Relaxed structures: CoNiAl2

Films of CoNiAl2 with (110) faces were cut to different thicknesses. Each has the bulk's composition, and bare surfaces. The in-plane lattice was held at the bulk's, and all atoms relaxed.

The (110) surface of CoNiAl2 (P4/mmm), 5.9 Å film, relaxed in LDA:
12
Lattice="5.6951 0 0 0 3.9569 0 0 0 16.9564" pbc="T T F"
Al 1.401 0 6.395
Al 4.295 0 6.395
Co 0 1.978 6.582
Ni 2.848 1.978 6.616
Co 0 0 8.478
Ni 2.848 0 8.478
Al 1.384 1.978 8.478
Al 4.311 1.978 8.478
Ni 2.848 1.978 10.34
Co 0 1.978 10.374
Al 1.401 0 10.562
Al 4.295 0 10.562

The (110) surface of CoNiAl2 (P4/mmm), 5.9 Å film, relaxed in r2SCAN:
12
Lattice="5.7593 0 0 0 3.998 0 0 0 16.9564" pbc="T T F"
Al 1.419 0 6.383
Al 4.34 0 6.383
Co 0 1.999 6.553
Ni 2.88 1.999 6.591
Co 0 0 8.478
Ni 2.88 0 8.478
Al 1.399 1.999 8.478
Al 4.36 1.999 8.478
Co 0 1.999 10.403
Ni 2.88 1.999 10.365
Al 1.419 0 10.574
Al 4.34 0 10.574

The (110) surface of CoNiAl2 (P4/mmm), 7.9 Å film, relaxed in LDA:
16
Lattice="5.6951 0 0 0 3.9569 0 0 0 18.9346" pbc="T T F"
Al 1.397 0 6.387
Al 4.298 0 6.387
Co 0 1.978 6.587
Ni 2.848 1.978 6.607
Co 0 0 8.5
Ni 2.848 0 8.496
Al 1.389 1.978 8.473
Al 4.307 1.978 8.473
Co 0 1.978 10.435
Ni 2.848 1.978 10.439
Al 1.389 0 10.461
Al 4.307 0 10.461
Co 0 0 12.348
Ni 2.848 0 12.328
Al 1.397 1.978 12.548
Al 4.298 1.978 12.548

The (110) surface of CoNiAl2 (P4/mmm), 7.9 Å film, relaxed in r2SCAN:
16
Lattice="5.7593 0 0 0 3.998 0 0 0 18.9346" pbc="T T F"
Al 1.416 0 6.367
Al 4.343 0 6.367
Co 0 1.999 6.546
Ni 2.88 1.999 6.569
Co 0 0 8.489
Ni 2.88 0 8.49
Al 1.405 1.999 8.458
Al 4.354 1.999 8.458
Co 0 1.999 10.445
Ni 2.88 1.999 10.445
Al 1.405 0 10.477
Al 4.354 0 10.477
Co 0 0 12.388
Ni 2.88 0 12.365
Al 1.416 1.999 12.568
Al 4.343 1.999 12.568

The (110) surface of CoNiAl2 (P4/mmm), 9.9 Å film, relaxed in LDA:
20
Lattice="5.6951 0 0 0 3.9569 0 0 0 20.9127" pbc="T T F"
Al 1.396 0 6.388
Al 4.299 0 6.388
Co 0 1.978 6.598
Ni 2.848 1.978 6.601
Co 0 0 8.514
Ni 2.848 0 8.483
Al 1.394 1.978 8.475
Al 4.301 1.978 8.475
Al 1.403 0 10.456
Al 4.292 0 10.456
Co 0 1.978 10.456
Ni 2.848 1.978 10.456
Co 0 0 12.399
Ni 2.848 0 12.43
Al 1.394 1.978 12.438
Al 4.301 1.978 12.438
Co 0 1.978 14.314
Ni 2.848 1.978 14.312
Al 1.396 0 14.525
Al 4.299 0 14.525

The (110) surface of CoNiAl2 (P4/mmm), 9.9 Å film, relaxed in r2SCAN:
20
Lattice="5.7593 0 0 0 3.998 0 0 0 20.9127" pbc="T T F"
Al 1.416 0 6.36
Al 4.343 0 6.36
Co 0 1.999 6.545
Ni 2.88 1.999 6.55
Al 1.411 1.999 8.449
Al 4.348 1.999 8.449
Co 0 0 8.493
Ni 2.88 0 8.469
Al 1.421 0 10.456
Al 4.338 0 10.456
Co 0 1.999 10.456
Ni 2.88 1.999 10.456
Co 0 0 12.419
Ni 2.88 0 12.444
Al 1.411 1.999 12.464
Al 4.348 1.999 12.464
Co 0 1.999 14.368
Ni 2.88 1.999 14.363
Al 1.416 0 14.553
Al 4.343 0 14.553

The (110) surface of CoNiAl2 (P4/mmm), 11.9 Å film, relaxed in LDA:
24
Lattice="5.6951 0 0 0 3.9569 0 0 0 22.8909" pbc="T T F"
Al 1.394 0 6.386
Al 4.301 0 6.386
Co 0 1.978 6.602
Ni 2.848 1.978 6.603
Co 0 0 8.521
Ni 2.848 0 8.477
Al 1.392 1.978 8.478
Al 4.303 1.978 8.478
Ni 2.848 1.978 10.444
Al 1.408 0 10.457
Al 4.287 0 10.457
Co 0 1.978 10.471
Co 0 0 12.42
Ni 2.848 0 12.447
Al 1.408 1.978 12.434
Al 4.287 1.978 12.434
Al 1.392 0 14.413
Al 4.303 0 14.413
Co 0 1.978 14.37
Ni 2.848 1.978 14.414
Co 0 0 16.289
Ni 2.848 0 16.288
Al 1.394 1.978 16.504
Al 4.301 1.978 16.504

The (110) surface of CoNiAl2 (P4/mmm), 11.9 Å film, relaxed in r2SCAN:
24
Lattice="5.7593 0 0 0 3.998 0 0 0 22.8909" pbc="T T F"
Al 1.413 0 6.347
Al 4.347 0 6.347
Co 0 1.999 6.54
Ni 2.88 1.999 6.541
Al 1.409 1.999 8.441
Al 4.35 1.999 8.441
Co 0 0 8.489
Ni 2.88 0 8.45
Al 1.426 0 10.447
Al 4.333 0 10.447
Ni 2.88 1.999 10.432
Co 0 1.999 10.46
Co 0 0 12.431
Al 1.426 1.999 12.444
Al 4.333 1.999 12.444
Ni 2.88 0 12.459
Al 1.409 0 14.45
Al 4.35 0 14.45
Co 0 1.999 14.401
Ni 2.88 1.999 14.441
Co 0 0 16.351
Ni 2.88 0 16.35
Al 1.413 1.999 16.544
Al 4.347 1.999 16.544
